Hexagonal SrIrAs from first principles

SrIrAs was built from SrPtAs (P63/mmc) by replacing Pt by Ir.

Structure relaxed by r2SCAN in our DFT code. Relaxed separately: the hybrid HSE06 (our DFT code).

Computing times, on virtual CPUs of a shared AMD EPYC server
Method | k-points | One run
r2SCAN (our DFT code) | 10×10×4 | 50 s on 1 CPU
rSCAN (GPAW) | 10×10×4 | not given
HSE06 (our DFT code) | 8×8×3 | 28 s on 4 CPUs
HSE12s (our DFT code) | 8×8×3 | 31 s on 4 CPUs
One run is the wall time to compute the 6-atom cell from scratch, at fixed geometry with those k-points, plus any analysis of its bands, orbitals and charges, which differs between methods.

The plasma energy is the unscreened one, from the bands' slopes on the Fermi surface, which was sampled on a fine grid of its own, and not on the k-mesh. It is not the plasmon's energy, which is shifted by transitions between bands. Among metals that have been measured, Drude fits to optical data mostly come within 10% of such values for simple and noble metals. They are up to about 40% lower for transition metals and their compounds, and lower still for strongly correlated ones. The mean over directions is a root mean square, and can be far from the value in any one direction: here the values in the basal plane and along c differ by a factor of up to 3.4. Spin-orbit coupling can matter with Ir: in tests on metals with 5d elements, it lowered the plasma energy by 5% typically and 17% at most. The product ρλ of resistivity and mean free path follows from the Fermi surface alone, which was sampled on a fine grid of its own, and not on the k-mesh. It assumes one mean free path λ for all electrons, and gives neither ρ nor λ by itself. The smaller it is, the less resistivity a thin film's or wire's surfaces add. As a guide to real films it is rough: among metals that have been measured, fits to resistivity against thickness match it for some, and are larger for most, at times tenfold. The mean over directions is a harmonic one, and can be far from the value in any one direction: here the values in the basal plane and along c differ by a factor of up to 7.1. Spin-orbit coupling can matter with Ir: in tests on W and Pt, it raised ρλ by 10 to 25%. HSE06 tends to make a metal's bands too wide and its moments too large, so a GGA is often nearer to measurement.

Property | r2SCAN | HSE06
Formation energy (eV/atom) | −0.808 | −0.741
Volume per atom (Å³) | 23.23 | 23.21
Drude plasma energy (mean over directions), in eV | 5.08 | n/a
Resistivity times mean free path, ρλ (mean over directions), in 10⁻¹⁶ Ω m² | 11.9 | n/a

It has no band gap in r2SCAN. It has none in HSE06 or HSE12s either. GAM in the program VASP disagrees on the formation energy, giving −0.332 eV/atom.

At 0 K, PBEsol in our DFT code finds an imaginary vibration in a supercell of 192 atoms, which may only come from too few k-points, though PBEsol in the program VASP finds no imaginary vibration at the zone centre.

The crystal is hexagonal, P63/mmc (No. 194), with a = 4.166 Å, c = 9.275 Å. Its sites are As 2d (2/3, 1/3, 1/4); Sr 2a (0, 0, 0); Ir 2c (1/3, 2/3, 1/4).